Relaxed structures: LuYAl2O6

In LuYAl2O6, every Y atom was replaced by Sc, Ti or Bi. Each began in the structure of LuYAl2O6, and the atoms and the lattice relaxed within its symmetry.

LuYAl2O6 (P4/mmm), unstable to distortion according to a learned potential, relaxed in PBE (SIESTA):
{"group": "P4/mmm", "cell": {"a": 3.71, "c": 7.42}, "sites": [["Al", "2g", 0, 0, 0.2488], ["Lu", "1c", 0.5, 0.5, 0], ["O", "1a", 0, 0, 0], ["O", "1b", 0, 0, 0.5], ["O", "4i", 0, 0.5, 0.2484], ["Y", "1d", 0.5, 0.5, 0.5]]}

LuBiAl2O6 (P4/mmm), unstable to distortion according to a learned potential, relaxed in PBE (SIESTA):
{"group": "P4/mmm", "cell": {"a": 3.75, "c": 7.512}, "sites": [["Al", "2g", 0, 0, 0.2454], ["Bi", "1d", 0.5, 0.5, 0.5], ["Lu", "1c", 0.5, 0.5, 0], ["O", "1a", 0, 0, 0], ["O", "1b", 0, 0, 0.5], ["O", "4i", 0, 0.5, 0.241]]}

LuTiAl2O6 (P4/mmm), held on the lattice of LuYAl2O6, spin-polarized, relaxed in PBEsol (VASP):
{"group": "P4/mmm", "cell": {"a": 3.667, "c": 7.333}, "sites": [["Al", "2g", 0, 0, 0.254], ["Lu", "1c", 0.5, 0.5, 0], ["O", "1a", 0, 0, 0], ["O", "1b", 0, 0, 0.5], ["O", "4i", 0, 0.5, 0.2535], ["Ti", "1d", 0.5, 0.5, 0.5]]}
